Relaxed structures: MnFeSi2

In MnFeSi2, one Mn atom in 8 was replaced by Ni, Cu or Re. All runs used one cell of 32 atoms, in which the atoms and the lattice relaxed.

MnFeSi2 (Fm-3m), relaxed in r2SCAN:
{"group": "Fm-3m", "cell": {"a": 5.488}, "sites": [["Fe", "4b", 0, 0, 0.5], ["Mn", "4a", 0, 0, 0], ["Si", "8c", 0.25, 0.25, 0.25]]}

MnFeSi2 (Fm-3m), relaxed in r2SCAN+rVV10:
{"group": "Fm-3m", "cell": {"a": 5.478}, "sites": [["Fe", "4b", 0, 0, 0.5], ["Mn", "4a", 0, 0, 0], ["Si", "8c", 0.25, 0.25, 0.25]]}

MnFeSi2 (Fm-3m), relaxed in HSE06:
{"group": "Fm-3m", "cell": {"a": 5.457}, "sites": [["Fe", "4b", 0, 0, 0.5], ["Mn", "4a", 0, 0, 0], ["Si", "8c", 0.25, 0.25, 0.25]]}

Ni substituting for Mn in MnFeSi2 (Fm-3m), 1 in 8, relaxed in r2SCAN:
{"group": "Fm-3m", "cell": {"a": 10.978}, "sites": [["Fe", "8c", 0.25, 0.25, 0.25], ["Fe", "24e", 0, 0, 0.2462], ["Mn", "4b", 0, 0, 0.5], ["Mn", "24d", 0, 0.25, 0.25], ["Ni", "4a", 0, 0, 0], ["Si", "32f", 0.1249, 0.1249, 0.3751], ["Si", "32f", 0.1281, 0.1281, 0.1281]]}

Ni substituting for Mn in MnFeSi2 (Fm-3m), 1 in 8, relaxed in PBEsol:
{"group": "Fm-3m", "cell": {"a": 10.993}, "sites": [["Fe", "8c", 0.25, 0.25, 0.25], ["Fe", "24e", 0, 0, 0.2467], ["Mn", "4b", 0, 0, 0.5], ["Mn", "24d", 0, 0.25, 0.25], ["Ni", "4a", 0, 0, 0], ["Si", "32f", 0.1247, 0.1247, 0.3753], ["Si", "32f", 0.1276, 0.1276, 0.1276]]}

Ni substituting for Mn in MnFeSi2 (Fm-3m), 1 in 8, relaxed in r2SCAN+rVV10:
{"group": "Fm-3m", "cell": {"a": 10.959}, "sites": [["Fe", "8c", 0.25, 0.25, 0.25], ["Fe", "24e", 0, 0, 0.2461], ["Mn", "4b", 0, 0, 0.5], ["Mn", "24d", 0, 0.25, 0.25], ["Ni", "4a", 0, 0, 0], ["Si", "32f", 0.1248, 0.1248, 0.3752], ["Si", "32f", 0.128, 0.128, 0.128]]}

Ni substituting for Mn in MnFeSi2 (Fm-3m), 1 in 8, relaxed in HSE06:
{"group": "Fm-3m", "cell": {"a": 10.917}, "sites": [["Fe", "8c", 0.25, 0.25, 0.25], ["Fe", "24e", 0, 0, 0.2446], ["Mn", "4b", 0, 0, 0.5], ["Mn", "24d", 0, 0.25, 0.25], ["Ni", "4a", 0, 0, 0], ["Si", "32f", 0.125, 0.125, 0.375], ["Si", "32f", 0.1295, 0.1295, 0.1295]]}

Cu substituting for Mn in MnFeSi2 (Fm-3m), 1 in 8, relaxed in r2SCAN:
{"group": "Fm-3m", "cell": {"a": 11.006}, "sites": [["Cu", "4a", 0, 0, 0], ["Fe", "8c", 0.25, 0.25, 0.25], ["Fe", "24e", 0, 0, 0.2455], ["Mn", "4b", 0, 0, 0.5], ["Mn", "24d", 0, 0.25, 0.25], ["Si", "32f", 0.1248, 0.1248, 0.3752], ["Si", "32f", 0.13, 0.13, 0.13]]}

Cu substituting for Mn in MnFeSi2 (Fm-3m), 1 in 8, relaxed in PBEsol:
{"group": "Fm-3m", "cell": {"a": 11.016}, "sites": [["Cu", "4a", 0, 0, 0], ["Fe", "8c", 0.25, 0.25, 0.25], ["Fe", "24e", 0, 0, 0.2461], ["Mn", "4b", 0, 0, 0.5], ["Mn", "24d", 0, 0.25, 0.25], ["Si", "32f", 0.1246, 0.1246, 0.3754], ["Si", "32f", 0.1294, 0.1294, 0.1294]]}

Cu substituting for Mn in MnFeSi2 (Fm-3m), 1 in 8, relaxed in r2SCAN+rVV10:
{"group": "Fm-3m", "cell": {"a": 10.986}, "sites": [["Cu", "4a", 0, 0, 0], ["Fe", "8c", 0.25, 0.25, 0.25], ["Fe", "24e", 0, 0, 0.2455], ["Mn", "4b", 0, 0, 0.5], ["Mn", "24d", 0, 0.25, 0.25], ["Si", "32f", 0.1247, 0.1247, 0.3753], ["Si", "32f", 0.1299, 0.1299, 0.1299]]}

Cu substituting for Mn in MnFeSi2 (Fm-3m), 1 in 8, relaxed in HSE06:
{"group": "Fm-3m", "cell": {"a": 10.942}, "sites": [["Cu", "4a", 0, 0, 0], ["Fe", "8c", 0.25, 0.25, 0.25], ["Fe", "24e", 0, 0, 0.2445], ["Mn", "4b", 0, 0, 0.5], ["Mn", "24d", 0, 0.25, 0.25], ["Si", "32f", 0.1249, 0.1249, 0.3751], ["Si", "32f", 0.1313, 0.1313, 0.1313]]}

Re substituting for Mn in MnFeSi2 (Fm-3m), 1 in 8, relaxed in r2SCAN:
{"group": "Fm-3m", "cell": {"a": 11.048}, "sites": [["Fe", "8c", 0.25, 0.25, 0.25], ["Fe", "24e", 0, 0, 0.252], ["Mn", "4b", 0, 0, 0.5], ["Mn", "24d", 0, 0.25, 0.25], ["Re", "4a", 0, 0, 0], ["Si", "32f", 0.1248, 0.1248, 0.3752], ["Si", "32f", 0.1287, 0.1287, 0.1287]]}

Re substituting for Mn in MnFeSi2 (Fm-3m), 1 in 8, relaxed in PBEsol:
{"group": "Fm-3m", "cell": {"a": 11.056}, "sites": [["Fe", "8c", 0.25, 0.25, 0.25], ["Fe", "24e", 0, 0, 0.2521], ["Mn", "4b", 0, 0, 0.5], ["Mn", "24d", 0, 0.25, 0.25], ["Re", "4a", 0, 0, 0], ["Si", "32f", 0.1247, 0.1247, 0.3753], ["Si", "32f", 0.1285, 0.1285, 0.1285]]}

Re substituting for Mn in MnFeSi2 (Fm-3m), 1 in 8, relaxed in r2SCAN+rVV10:
{"group": "Fm-3m", "cell": {"a": 11.029}, "sites": [["Fe", "8c", 0.25, 0.25, 0.25], ["Fe", "24e", 0, 0, 0.252], ["Mn", "4b", 0, 0, 0.5], ["Mn", "24d", 0, 0.25, 0.25], ["Re", "4a", 0, 0, 0], ["Si", "32f", 0.1248, 0.1248, 0.3752], ["Si", "32f", 0.1287, 0.1287, 0.1287]]}

Re substituting for Mn in MnFeSi2 (Fm-3m), 1 in 8, relaxed in HSE06:
{"group": "Fm-3m", "cell": {"a": 10.985}, "sites": [["Fe", "8c", 0.25, 0.25, 0.25], ["Fe", "24e", 0, 0, 0.2524], ["Mn", "4b", 0, 0, 0.5], ["Mn", "24d", 0, 0.25, 0.25], ["Re", "4a", 0, 0, 0], ["Si", "32f", 0.1241, 0.1241, 0.3759], ["Si", "32f", 0.1292, 0.1292, 0.1292]]}
